Relaxed structures: ScMo5

Films of ScMo5 with (100) faces were cut to different thicknesses. Each has the bulk's composition, and bare surfaces. The in-plane lattice was held at the bulk's, and all atoms relaxed.

The (100) surface of ScMo5 (C2/m), 4.8 Å film, relaxed in r2SCAN (VASP):
6
Lattice="3.1812 0 0 0 6.3744 0 0 0 16.3033" pbc="T T F"
Mo 0 0.33 6.593
Mo 0 2.826 6.593
Mo 1.591 1.578 8.152
Sc 1.591 4.765 8.152
Mo 0 0.33 9.71
Mo 0 2.826 9.71

The (100) surface of ScMo5 (C2/m), 4.8 Å film, relaxed in PBEsol (VASP):
6
Lattice="3.1528 0 0 0 6.3203 0 0 0 16.3033" pbc="T T F"
Mo 0 0.309 6.61
Mo 0 2.82 6.61
Mo 1.576 1.565 8.152
Sc 1.576 4.725 8.152
Mo 0 0.309 9.693
Mo 0 2.82 9.693

The (100) surface of ScMo5 (C2/m), 9.6 Å film, relaxed in r2SCAN (VASP):
12
Lattice="3.1812 0 0 0 6.3744 0 0 0 21.0824" pbc="T T F"
Mo 0 0.448 6.537
Mo 0 2.724 6.52
Sc 1.591 4.761 7.928
Mo 1.591 1.588 8.321
Mo 0 6.366 9.741
Mo 0 3.173 9.814
Mo 1.591 1.555 11.341
Mo 1.591 4.748 11.268
Mo 0 6.333 12.761
Sc 0 3.16 13.154
Mo 1.591 1.098 14.546
Mo 1.591 5.197 14.562

The (100) surface of ScMo5 (C2/m), 9.6 Å film, relaxed in PBEsol (VASP):
12
Lattice="3.1528 0 0 0 6.3203 0 0 0 21.0824" pbc="T T F"
Mo 0 0.429 6.572
Mo 0 2.712 6.556
Sc 1.576 4.72 7.95
Mo 1.576 1.573 8.349
Mo 0 6.302 9.741
Mo 0 3.152 9.81
Mo 1.576 1.552 11.341
Mo 1.576 4.702 11.272
Mo 0 6.28 12.734
Sc 0 3.134 13.133
Mo 1.576 1.105 14.511
Mo 1.576 5.142 14.526

The (100) surface of ScMo5 (C2/m), 14.3 Å film, relaxed in r2SCAN (VASP):
18
Lattice="3.1812 0 0 0 6.3744 0 0 0 25.8614" pbc="T T F"
Mo 0 0.449 6.489
Mo 0 2.705 6.475
Sc 1.591 4.756 7.892
Mo 1.591 1.583 8.291
Mo 0 3.159 9.765
Mo 0 6.353 9.766
Mo 1.591 4.781 11.219
Mo 1.591 1.495 11.299
Sc 0 3.156 12.931
Mo 0 6.343 12.931
Mo 1.591 1.531 14.642
Mo 1.591 4.817 14.562
Mo 0 3.153 16.097
Mo 0 6.334 16.095
Mo 1.591 4.729 17.571
Sc 1.591 1.556 17.97
Mo 0 3.607 19.387
Mo 0 5.863 19.372

The (100) surface of ScMo5 (C2/m), 14.3 Å film, relaxed in PBEsol (VASP):
18
Lattice="3.1528 0 0 0 6.3203 0 0 0 25.8614" pbc="T T F"
Mo 0 2.699 6.541
Mo 0 0.432 6.554
Sc 1.576 4.721 7.942
Mo 1.576 1.572 8.337
Mo 0 3.141 9.793
Mo 0 6.296 9.792
Mo 1.576 4.74 11.249
Mo 1.576 1.489 11.321
Sc 0 3.129 12.931
Mo 0 6.289 12.931
Mo 1.576 4.769 14.541
Mo 1.576 1.518 14.613
Mo 0 3.117 16.069
Mo 0 6.282 16.069
Mo 1.576 4.686 17.525
Sc 1.576 1.537 17.92
Mo 0 3.559 19.32
Mo 0 5.827 19.307

The (100) surface of ScMo5 (C2/m), 19.1 Å film, relaxed in r2SCAN (VASP):
24
Lattice="3.1812 0 0 0 6.3744 0 0 0 30.6404" pbc="T T F"
Mo 0 0.45 6.477
Mo 0 2.711 6.463
Sc 1.591 4.764 7.868
Mo 1.591 1.589 8.275
Mo 0 3.165 9.743
Mo 0 6.353 9.746
Mo 1.591 4.781 11.198
Mo 1.591 1.493 11.279
Sc 0 3.153 12.898
Mo 0 6.343 12.912
Mo 1.591 1.514 14.588
Mo 1.591 4.792 14.575
Mo 0 3.189 16.053
Mo 0 6.285 16.065
Sc 1.591 1.549 17.742
Mo 1.591 4.734 17.728
Mo 0 3.209 19.361
Mo 0 6.296 19.443
Mo 1.591 1.537 20.898
Mo 1.591 4.724 20.895
Mo 0 3.114 22.365
Sc 0 6.313 22.772
Mo 1.591 1.992 24.177
Mo 1.591 4.253 24.163

The (100) surface of ScMo5 (C2/m), 19.1 Å film, relaxed in PBEsol (VASP):
24
Lattice="3.1528 0 0 0 6.3203 0 0 0 30.6404" pbc="T T F"
Mo 0 2.708 6.548
Mo 0 0.433 6.559
Sc 1.576 4.729 7.935
Mo 1.576 1.578 8.337
Mo 0 3.148 9.786
Mo 0 6.298 9.789
Mo 1.576 4.742 11.246
Mo 1.576 1.489 11.318
Sc 0 3.127 12.92
Mo 0 6.289 12.933
Mo 1.576 1.506 14.588
Mo 1.576 4.748 14.576
Mo 0 3.157 16.052
Mo 0 6.235 16.065
Sc 1.576 1.536 17.721
Mo 1.576 4.694 17.707
Mo 0 3.174 19.323
Mo 0 6.241 19.395
Mo 1.576 1.514 20.855
Mo 1.576 4.685 20.852
Mo 0 3.084 22.304
Sc 0 6.254 22.705
Mo 1.576 1.955 24.092
Mo 1.576 4.23 24.081
